Relaxed structures: K4H3F

Films of K4H3F with (100) faces were cut to different thicknesses. Each has the bulk's composition, and bare surfaces. The in-plane lattice was held at the bulk's, and all atoms relaxed.

K4H3F (I4/mmm), relaxed in HSE06 (VASP):
{"group": "I4/mmm", "cell": {"a": 5.566, "c": 11.187}, "sites": [["F", "2b", 0, 0, 0.5], ["H", "2a", 0, 0, 0], ["H", "4d", 0, 0.5, 0.25], ["K", "4c", 0, 0.5, 0], ["K", "4e", 0, 0, 0.2598]]}

K4H3F (I4/mmm), relaxed in PBEsol (VASP):
{"group": "I4/mmm", "cell": {"a": 5.502, "c": 11.047}, "sites": [["F", "2b", 0, 0, 0.5], ["H", "2a", 0, 0, 0], ["H", "4d", 0, 0.5, 0.25], ["K", "4c", 0, 0.5, 0], ["K", "4e", 0, 0, 0.2601]]}

The (100) surface of K4H3F (I4/mmm), 5.5 Å film, relaxed in HSE06 (VASP):
16
Lattice="11.1887 0 0 0 5.5657 0 0 0 15.747" pbc="T T F"
K 2.672 2.783 6.449
H 5.594 2.783 6.436
K 8.517 2.783 6.449
H 2.754 0 6.484
K 5.594 0 6.453
H 8.435 0 6.484
K 0 0 6.571
F 0 2.783 6.651
F 5.594 0 9.096
K 5.594 2.783 9.176
H 0 0 9.311
K 2.922 0 9.298
K 8.266 0 9.298
K 0 2.783 9.294
H 2.841 2.783 9.263
H 8.348 2.783 9.263

The (100) surface of K4H3F (I4/mmm), 5.5 Å film, relaxed in PBEsol (VASP):
16
Lattice="11.0475 0 0 0 5.5015 0 0 0 15.747" pbc="T T F"
H 2.724 0 6.514
K 5.524 0 6.482
H 8.324 0 6.514
K 2.641 2.751 6.461
H 5.524 2.751 6.47
K 8.407 2.751 6.461
K 0 0 6.574
F 0 2.751 6.656
F 5.524 0 9.091
H 2.8 2.751 9.233
K 5.524 2.751 9.173
H 8.247 2.751 9.233
H 0 0 9.277
K 2.883 0 9.286
K 8.165 0 9.286
K 0 2.751 9.265

The (100) surface of K4H3F (I4/mmm), 5.5 Å film, relaxed in r2SCAN (VASP):
16
Lattice="11.1219 0 0 0 5.5351 0 0 0 15.747" pbc="T T F"
K 2.648 2.768 6.449
H 5.561 2.768 6.443
K 8.473 2.768 6.449
H 2.739 0 6.494
K 5.561 0 6.46
H 8.383 0 6.494
K 0 0 6.575
F 0 2.768 6.666
F 5.561 0 9.081
K 5.561 2.768 9.172
H 0 0 9.304
K 2.913 0 9.298
K 8.209 0 9.298
K 0 2.768 9.287
H 2.822 2.768 9.253
H 8.299 2.768 9.253

The (100) surface of K4H3F (I4/mmm), 8.2 Å film, relaxed in HSE06 (VASP):
24
Lattice="11.1887 0 0 0 5.5657 0 0 0 18.494" pbc="T T F"
H 2.766 0 6.438
H 8.422 0 6.438
K 2.675 2.783 6.417
K 8.513 2.783 6.417
K 0 0 6.5
K 5.594 0 6.51
H 5.594 2.783 6.471
F 0 2.783 6.565
H 0 0 9.247
K 2.891 0 9.247
F 5.594 0 9.247
K 8.298 0 9.247
K 0 2.783 9.247
H 2.808 2.783 9.247
K 5.594 2.783 9.247
H 8.381 2.783 9.247
F 0 2.783 11.929
K 0 0 11.994
K 5.594 0 11.984
H 5.594 2.783 12.023
H 2.766 0 12.056
H 8.422 0 12.056
K 2.675 2.783 12.077
K 8.513 2.783 12.077

The (100) surface of K4H3F (I4/mmm), 8.2 Å film, relaxed in PBEsol (VASP):
24
Lattice="11.0475 0 0 0 5.5015 0 0 0 18.494" pbc="T T F"
K 2.641 2.751 6.448
K 8.407 2.751 6.448
K 0 0 6.532
H 2.733 0 6.479
K 5.524 0 6.546
H 8.314 0 6.479
H 5.524 2.751 6.51
F 0 2.751 6.596
H 0 0 9.247
K 2.856 0 9.247
F 5.524 0 9.247
K 8.192 0 9.247
K 0 2.751 9.247
H 2.77 2.751 9.247
K 5.524 2.751 9.247
H 8.277 2.751 9.247
K 5.524 0 11.948
F 0 2.751 11.898
K 0 0 11.962
H 2.733 0 12.015
H 8.314 0 12.015
K 2.641 2.751 12.046
H 5.524 2.751 11.984
K 8.407 2.751 12.046

The (100) surface of K4H3F (I4/mmm), 8.2 Å film, relaxed in r2SCAN (VASP):
24
Lattice="11.1219 0 0 0 5.5351 0 0 0 18.494" pbc="T T F"
H 2.75 0 6.447
H 8.372 0 6.447
K 2.652 2.768 6.422
K 8.47 2.768 6.422
K 0 0 6.512
K 5.561 0 6.536
H 5.561 2.768 6.486
F 0 2.768 6.588
H 0 0 9.247
K 2.882 0 9.247
F 5.561 0 9.247
K 8.24 0 9.247
K 0 2.768 9.247
H 2.792 2.768 9.247
K 5.561 2.768 9.247
H 8.33 2.768 9.247
F 0 2.768 11.906
K 0 0 11.982
H 2.75 0 12.046
K 5.561 0 11.958
H 8.372 0 12.046
H 5.561 2.768 12.008
K 2.652 2.768 12.072
K 8.47 2.768 12.072

The (100) surface of K4H3F (I4/mmm), 11.0 Å film, relaxed in HSE06 (VASP):
32
Lattice="11.1887 0 0 0 5.5657 0 0 0 21.2409" pbc="T T F"
H 2.761 0 6.408
H 8.427 0 6.408
K 2.672 2.783 6.389
H 5.594 2.783 6.437
K 8.517 2.783 6.389
K 0 0 6.499
K 5.594 0 6.47
F 0 2.783 6.575
H 0 0 9.248
K 2.899 0 9.221
F 5.594 0 9.188
K 8.289 0 9.221
H 2.802 2.783 9.204
K 5.594 2.783 9.209
H 8.387 2.783 9.204
K 0 2.783 9.253
K 0 0 12.032
H 2.793 0 12.036
K 5.594 0 11.988
H 8.396 0 12.036
K 2.695 2.783 12.02
H 5.594 2.783 11.993
K 8.494 2.783 12.02
F 0 2.783 12.053
F 5.594 0 14.666
K 5.594 2.783 14.742
H 0 0 14.804
K 0 2.783 14.771
H 2.833 2.783 14.833
H 8.356 2.783 14.833
K 2.922 0 14.852
K 8.266 0 14.852

The (100) surface of K4H3F (I4/mmm), 11.0 Å film, relaxed in PBEsol (VASP):
32
Lattice="11.0475 0 0 0 5.5015 0 0 0 21.2409" pbc="T T F"
K 2.637 2.751 6.445
K 8.41 2.751 6.445
H 2.729 0 6.477
K 5.524 0 6.529
H 8.319 0 6.477
H 5.524 2.751 6.5
K 0 0 6.555
F 0 2.751 6.634
K 2.864 0 9.242
F 5.524 0 9.214
K 8.183 0 9.242
H 2.766 2.751 9.222
K 5.524 2.751 9.231
H 8.281 2.751 9.222
H 0 0 9.265
K 0 2.751 9.274
K 0 0 12.01
H 2.758 0 12.018
K 5.524 0 11.967
H 8.29 0 12.018
F 0 2.751 12.027
K 2.659 2.751 11.999
H 5.524 2.751 11.976
K 8.388 2.751 11.999
F 5.524 0 14.607
H 0 0 14.741
K 0 2.751 14.712
K 5.524 2.751 14.686
K 2.886 0 14.796
K 8.161 0 14.796
H 2.795 2.751 14.764
H 8.253 2.751 14.764

The (100) surface of K4H3F (I4/mmm), 11.0 Å film, relaxed in r2SCAN (VASP):
32
Lattice="11.1219 0 0 0 5.5351 0 0 0 21.2409" pbc="T T F"
H 2.746 0 6.43
H 8.376 0 6.43
K 2.647 2.768 6.405
K 8.475 2.768 6.405
K 0 0 6.526
K 5.561 0 6.503
H 5.561 2.768 6.46
F 0 2.768 6.617
K 2.891 0 9.229
F 5.561 0 9.202
K 8.231 0 9.229
H 2.787 2.768 9.209
K 5.561 2.768 9.219
H 8.335 2.768 9.209
H 0 0 9.257
K 0 2.768 9.27
K 0 0 12.022
H 2.774 0 12.032
K 5.561 0 11.971
H 8.347 0 12.032
F 0 2.768 12.039
K 2.67 2.768 12.012
H 5.561 2.768 11.984
K 8.452 2.768 12.012
F 5.561 0 14.624
K 0 2.768 14.738
K 5.561 2.768 14.715
H 0 0 14.781
K 2.914 0 14.836
K 8.208 0 14.836
H 2.815 2.768 14.811
H 8.307 2.768 14.811

The (100) surface of K4H3F (I4/mmm), 13.7 Å film, relaxed in HSE06 (VASP):
40
Lattice="11.1887 0 0 0 5.5657 0 0 0 23.9879" pbc="T T F"
H 2.765 0 6.393
H 8.424 0 6.393
K 2.674 2.783 6.371
H 5.594 2.783 6.435
K 8.514 2.783 6.371
K 0 0 6.47
K 5.594 0 6.466
F 0 2.783 6.54
H 0 0 9.217
K 2.9 0 9.199
F 5.594 0 9.196
K 8.288 0 9.199
K 0 2.783 9.221
H 2.803 2.783 9.185
K 5.594 2.783 9.206
H 8.385 2.783 9.185
K 0 0 11.994
H 2.8 0 11.994
K 5.594 0 11.994
H 8.389 0 11.994
F 0 2.783 11.994
K 2.689 2.783 11.994
H 5.594 2.783 11.994
K 8.5 2.783 11.994
H 0 0 14.771
K 2.9 0 14.789
F 5.594 0 14.792
K 8.288 0 14.789
K 0 2.783 14.766
H 2.803 2.783 14.803
K 5.594 2.783 14.782
H 8.385 2.783 14.803
F 0 2.783 17.448
K 0 0 17.518
K 5.594 0 17.522
H 2.765 0 17.595
H 8.424 0 17.595
K 2.674 2.783 17.617
H 5.594 2.783 17.553
K 8.514 2.783 17.617

The (100) surface of K4H3F (I4/mmm), 13.7 Å film, relaxed in PBEsol (VASP):
40
Lattice="11.0475 0 0 0 5.5015 0 0 0 23.9879" pbc="T T F"
K 2.639 2.751 6.434
K 8.409 2.751 6.434
K 0 0 6.538
H 2.731 0 6.463
K 5.524 0 6.531
H 8.316 0 6.463
H 5.524 2.751 6.502
F 0 2.751 6.61
H 0 0 9.249
K 2.866 0 9.232
F 5.524 0 9.229
K 8.181 0 9.232
H 2.767 2.751 9.213
K 5.524 2.751 9.239
H 8.28 2.751 9.213
K 0 2.751 9.256
K 0 0 11.994
H 2.764 0 11.994
K 5.524 0 11.994
H 8.283 0 11.994
F 0 2.751 11.994
K 2.652 2.751 11.994
H 5.524 2.751 11.994
K 8.396 2.751 11.994
H 0 0 14.739
K 0 2.751 14.732
K 5.524 2.751 14.749
K 2.866 0 14.756
F 5.524 0 14.759
K 8.181 0 14.756
H 2.767 2.751 14.775
H 8.28 2.751 14.775
F 0 2.751 17.377
K 0 0 17.45
H 2.731 0 17.525
K 5.524 0 17.457
H 8.316 0 17.525
H 5.524 2.751 17.486
K 2.639 2.751 17.554
K 8.409 2.751 17.554

The (100) surface of K4H3F (I4/mmm), 13.7 Å film, relaxed in r2SCAN (VASP):
40
Lattice="11.1219 0 0 0 5.5351 0 0 0 23.9879" pbc="T T F"
H 2.749 0 6.413
H 8.373 0 6.413
K 2.649 2.768 6.391
K 8.473 2.768 6.391
K 0 0 6.507
K 5.561 0 6.503
H 5.561 2.768 6.462
F 0 2.768 6.596
H 0 0 9.235
K 2.893 0 9.211
F 5.561 0 9.215
K 8.229 0 9.211
K 0 2.768 9.247
H 2.788 2.768 9.194
K 5.561 2.768 9.223
H 8.334 2.768 9.194
K 0 0 11.994
H 2.782 0 11.994
K 5.561 0 11.994
H 8.34 0 11.994
F 0 2.768 11.994
K 2.663 2.768 11.994
H 5.561 2.768 11.994
K 8.459 2.768 11.994
K 0 2.768 14.74
H 0 0 14.753
K 2.893 0 14.777
F 5.561 0 14.773
K 8.229 0 14.777
H 2.788 2.768 14.794
K 5.561 2.768 14.765
H 8.334 2.768 14.794
F 0 2.768 17.392
K 0 0 17.481
K 5.561 0 17.485
H 5.561 2.768 17.526
H 2.749 0 17.575
H 8.373 0 17.575
K 2.649 2.768 17.596
K 8.473 2.768 17.596
